Crystal record: Cd3HgBi4As4 (P3m1)

Cd3HgBi4As4 was modelled from HgBiAs (P3m1) by replacing 75% of the Hg by Cd in an ordered pattern.

The geometry is from r2SCAN (500 eV cutoff) under symmetry constraints. Values from PBEsol and r2SCAN+SOC follow a separate relaxation.

Computing times, on virtual CPUs of a shared AMD EPYC server
Method | k-points | One run
r2SCAN | 6×5×5 | 2.2 min on 1 CPU
PBEsol | 6×5×5 | 81 s on 1 CPU
r2SCAN+SOC | 6×5×5 | 87 s on 4 CPUs
HSE06 | 6×5×5 | 66 s on 12 CPUs
One run is the wall time to compute the 12-atom cell from scratch, at fixed geometry with those k-points, plus any analysis of its bands, orbitals and charges, which differs between methods.

The density of states is a broadened average over interpolated bands, and can be 20% or more from the value at the Fermi level itself.

Property | Method and value
Formation energy (eV/atom) | r2SCAN gives 0.059, PBEsol gives 0.066, r2SCAN+SOC gives 0.074
Volume per atom (Å³) | r2SCAN gives 26.88, PBEsol gives 25.72, r2SCAN+SOC gives 26.81
Bulk modulus (GPa) | PBEsol gives 45
Density of states within 0.4 eV of E_F (states/eV per atom) | r2SCAN gives 0.35, PBEsol gives 0.41, r2SCAN+SOC gives 0.40
Shear modulus (GPa) | PBEsol gives 18
Debye temperature from elasticity (K) | PBEsol gives 161

It has no band gap in r2SCAN, and the states at the Fermi level are mainly As p and Bi p. It has none in HSE06 either. The machine-learned potential MACE-MPA-0 disagrees on the Debye temperature from elasticity, giving 101 K.

At 0 K, r2SCAN finds no imaginary vibration at the zone centre. In r2SCAN it is unstable against its elements.

data_Cd3HgBi4As4
_symmetry_space_group_name_H-M 'P3m1'
_symmetry_Int_Tables_number 156
_cell_length_a 8.229
_cell_length_b 8.229
_cell_length_c 5.499
_cell_angle_alpha 90
_cell_angle_beta 90
_cell_angle_gamma 120
loop_
_atom_site_label
_atom_site_fract_x
_atom_site_fract_y
_atom_site_fract_z
As1 0.1646 0.3292 0.6872
As2 0.6667 0.3333 0.6875
Cd1 0.3306 0.1653 0.9843
Hg1 0.3333 0.6667 0.0017
Bi1 0 0 0.3935
Bi2 0.504 0.008 0.3857